Tetragonal Eu2Co4Si3Ge from first principles

The starting structure is Materials Project mp-1225466.

VASP relaxed the atoms and the lattice in PBE+U, with PBE PAW potentials (Si, Co, Ge_d, Eu), a 520 eV cutoff, Gaussian smearing of 0.1 eV, U = 6 eV on Eu f and 7×7×3 k-points along the computed cell's own vectors. The spins are collinear and spin–orbit coupling is left out, so no moment has an orbital part. An atom's moment is the part within a sphere round it, so the atoms' moments needn't add up to the cell's.

Computing times, on virtual CPUs of a shared Intel Xeon server
Method | k-points | Work | Runs | Total CPU time
PBE+U (VASP) | 7×7×3 | 1 cell of 10 atoms, relaxed | 6 | 32 h
A total includes any relaxation, mostly from another method's geometry, and further runs for band edges, spin states, other properties or references, whose cells and meshes can differ.

The PBE+U formation energy is against the pure elements, each relaxed by the same method, and has no fitted corrections. In a test on known compounds, such values lay typically 0.05 eV per atom from measured enthalpies, and over 0.18 in one case of ten. It doesn't show whether the crystal is stable against other compounds.

The crystal is tetragonal, P4mm (No. 99), with a = 3.950 Å, c = 10.424 Å. These and the sites are of the conventional cell, and the computed one has 10 atoms.

Element | Site | Position | Spin moment in PBE+U (μB)
Si | 1a | 0, 0, 0.6374 | −0.01
Si | 1a | 0, 0, 0.3646 | −0.01
Si | 1b | 1/2, 1/2, 0.8552 | −0.01
Co | 2c | 0, 1/2, 0.2569 | 0.00
Co | 2c | 0, 1/2, 0.7476 | 0.00
Ge | 1b | 1/2, 1/2, 0.1353 | 0.00
Eu | 1a | 0, 0, 0.9972 | 6.69
Eu | 1b | 1/2, 1/2, 0.5012 | 6.67

Property | Method and value
Net spin moment of the 10-atom cell | PBE+U gives 14.22 μB
Formation energy | PBE+U gives −0.544 eV/atom
Volume | PBE+U gives 16.27 Å³ per atom

In PBE+U the state given has parallel spins, and no gap or one of under 0.1 eV. Its spins started with sizes of 2.5 μB on Co and 7 μB on Eu. The crystal was first relaxed from a start with the spin of Eu opposed to those of the 3d metals, and one other pattern of signs was then tried at that geometry. That ended with much the same moments as the first. An order that wasn't tried may lie lower. The relaxation kept the symmetry of the atoms and their starting spins. Any distortions of under 0.02 Å were then averaged out.